In3Al2GaN5Sb (Cm)

In3Al2GaN5Sb was built from In3Ga3N5As (Cm; itself made from InN by substitution) by replacing 66.7% of the Ga by Al in an ordered pattern, then replacing As by Sb.

We optimised the atoms and lattice with plane-wave r2SCAN in VASP, keeping the symmetry. For comparison we relaxed it with PBEsol (VASP).

Computing times, on virtual CPUs of a shared Intel Xeon server
Method | k-points | One run
r2SCAN (VASP) | 10×10×4 | 3.5 min on 8 CPUs
PBEsol (VASP) | 10×10×4 | 3.8 min on 4 CPUs
SCAN+rVV10 (VASP) | 10×10×4 | 5.1 min on 8 CPUs
HSE06 (VASP) | 5×5×2 | 29 min on 16 CPUs
One run is the wall time to compute the 12-atom cell from scratch, at fixed geometry with those k-points, plus any analysis of its bands, orbitals and charges, which differs between methods.

An atom moved by 1.1 Å as the cell relaxed, so its bonds may not be those that it was built with. The cell's proportions changed by 35% as it relaxed. A machine-learned potential finds that this structure, once disturbed, distorts and gains at least 24 meV per atom. The density of states is a broadened average over interpolated bands, and can be 20% or more from the value at the Fermi level itself.

The crystal is monoclinic (Cm). Its primitive cell in extended XYZ format, in Å:
12
Lattice="-3.3068 0 0 1.6534 6.1058 0.5854 0 -3.0097 -9.8414" pbc="T T T"
N 0 1.68 -3.966
N -1.653 4.278 -3.502
N -1.653 3.343 -6.498
N -1.653 -0.36 -6.307
N 0 1.187 -8.544
Al 0 3.351 -3.189
Al 0 -1.263 -5.963
Ga -1.653 0.424 -8.126
Sb -1.653 1.846 -0.894
In 0 -0.049 -2.589
In -1.653 1.565 -5.289
In 0 3.217 -7.866

At 0 K, the machine-learned potential PET-OMat-S finds it unstable, with imaginary vibration in a supercell of 24 atoms (down to 70i cm⁻¹).

Property | Method and value
Formation energy (eV/atom) | r2SCAN gives −0.369, PBEsol gives −0.292
Volume per atom (Å³) | r2SCAN gives 16.07, PBEsol gives 15.82
Density of states within 0.4 eV of E_F (states/eV per atom) | r2SCAN gives 0.20, PBEsol gives 0.19

It has no band gap in r2SCAN, and the states at the Fermi level are mainly N p, In s and Sb p. With 13×13×6 k-points in place of 10×10×4, r2SCAN gives a density of states within 0.4 eV of E_F of 0.18 states/eV per atom.